Relaxed structures: O

A uniaxial stress strained pure O along [010]. Positive strain is tensile. The atoms and the rest of the lattice relaxed, so that the only stress is the imposed one.

O (C2/m), spin-polarized, relaxed in BEEF-vdW (VASP) (doubtful: it relaxed to a cell whose proportions differ from the given one's by over 8%):
{"group": "C2/m", "cell": {"a": 6.5, "b": 3.402, "c": 4.213, "beta": 126.57}, "sites": [["O", "4i", 0.0051, 0, 0.1509]]}

O (C2/m), -1% uniaxial strain along [010], spin-polarized, relaxed in HSE06+D3 (VASP) (doubtful: two programs disagree under rVV10):
{"group": "C2/m", "cell": {"a": 6.09, "b": 3.399, "c": 4.311, "beta": 122.62}, "sites": [["O", "4i", 0.0165, 0, 0.1514]]}

O (C2/m), -1% uniaxial strain along [010], spin-polarized, relaxed in rVV10 (our DFT code) (doubtful: two programs disagree under rVV10):
{"group": "C2/m", "cell": {"a": 5.825, "b": 3.317, "c": 4.236, "beta": 122.71}, "sites": [["O", "4i", 0.0173, 0, 0.1564]]}

O (C2/m), -1% uniaxial strain along [010], spin-polarized, relaxed in r2SCAN+D3(BJ) (our DFT code) (doubtful: two programs disagree under rVV10):
{"group": "C2/m", "cell": {"a": 5.806, "b": 3.331, "c": 4.29, "beta": 121.37}, "sites": [["O", "4i", 0.0171, 0, 0.1512]]}

O (C2/m), -1% uniaxial strain along [010], spin-polarized, relaxed in BEEF-vdW (VASP):
{"group": "C2/m", "cell": {"a": 6.116, "b": 3.383, "c": 4.244, "beta": 123.11}, "sites": [["O", "4i", 0.0147, 0, 0.1559]]}

O (C2/m), +1% uniaxial strain along [010], spin-polarized, relaxed in HSE06+D3 (VASP):
{"group": "C2/m", "cell": {"a": 6.007, "b": 3.467, "c": 4.329, "beta": 122.69}, "sites": [["O", "4i", 0.0194, 0, 0.1524]]}

O (C2/m), +1% uniaxial strain along [010], spin-polarized, relaxed in rVV10 (our DFT code):
{"group": "C2/m", "cell": {"a": 5.785, "b": 3.384, "c": 4.24, "beta": 123.08}, "sites": [["O", "4i", 0.0175, 0, 0.1565]]}

O (C2/m), +1% uniaxial strain along [010], spin-polarized, relaxed in r2SCAN+D3(BJ) (our DFT code):
{"group": "C2/m", "cell": {"a": 5.741, "b": 3.399, "c": 4.319, "beta": 121.85}, "sites": [["O", "4i", 0.0202, 0, 0.1519]]}

O (C2/m), +1% uniaxial strain along [010], spin-polarized, relaxed in BEEF-vdW (VASP):
{"group": "C2/m", "cell": {"a": 6.025, "b": 3.451, "c": 4.262, "beta": 123.08}, "sites": [["O", "4i", 0.0181, 0, 0.1572]]}

O (C2/m), +2% uniaxial strain along [010], spin-polarized, relaxed in HSE06+D3 (VASP) (doubtful: two programs disagree under rVV10):
{"group": "C2/m", "cell": {"a": 6.003, "b": 3.502, "c": 4.321, "beta": 123.05}, "sites": [["O", "4i", 0.0182, 0, 0.1521]]}

O (C2/m), +2% uniaxial strain along [010], spin-polarized, relaxed in rVV10 (our DFT code) (doubtful: two programs disagree under rVV10):
{"group": "C2/m", "cell": {"a": 5.764, "b": 3.417, "c": 4.242, "beta": 123.27}, "sites": [["O", "4i", 0.0177, 0, 0.1565]]}

O (C2/m), +2% uniaxial strain along [010], spin-polarized, relaxed in r2SCAN+D3(BJ) (our DFT code) (doubtful: two programs disagree under rVV10):
{"group": "C2/m", "cell": {"a": 5.751, "b": 3.432, "c": 4.299, "beta": 121.83}, "sites": [["O", "4i", 0.0176, 0, 0.1512]]}

O (C2/m), +2% uniaxial strain along [010], spin-polarized, relaxed in BEEF-vdW (VASP):
{"group": "C2/m", "cell": {"a": 5.981, "b": 3.485, "c": 4.266, "beta": 123.18}, "sites": [["O", "4i", 0.0194, 0, 0.1577]]}

O (C2/m), +2% uniaxial strain along [010], other dimensions held, spin-polarized, relaxed in HSE06+D3 (VASP) (doubtful: two programs disagree under rVV10):
{"group": "C2/m", "cell": {"a": 6.046, "b": 3.502, "c": 4.318, "beta": 122.66}, "sites": [["O", "4i", 0.0973, 0, 0.1539]]}

O (C2/m), +2% uniaxial strain along [010], other dimensions held, spin-polarized, relaxed in rVV10 (our DFT code) (doubtful: two programs disagree under rVV10):
{"group": "C2/m", "cell": {"a": 5.803, "b": 3.417, "c": 4.239, "beta": 122.9}, "sites": [["O", "4i", 0.0957, 0, 0.1654]]}

O (C2/m), +2% uniaxial strain along [010], other dimensions held, spin-polarized, relaxed in r2SCAN+D3(BJ) (our DFT code) (doubtful: two programs disagree under rVV10):
{"group": "C2/m", "cell": {"a": 5.758, "b": 3.432, "c": 4.317, "beta": 121.76}, "sites": [["O", "4i", 0.0966, 0, 0.1544]]}

O (C2/m), +2% uniaxial strain along [010], other dimensions held, spin-polarized, relaxed in BEEF-vdW (VASP):
{"group": "C2/m", "cell": {"a": 6.07, "b": 3.485, "c": 4.255, "beta": 123.05}, "sites": [["O", "4i", 0.1038, 0, 0.1557]]}
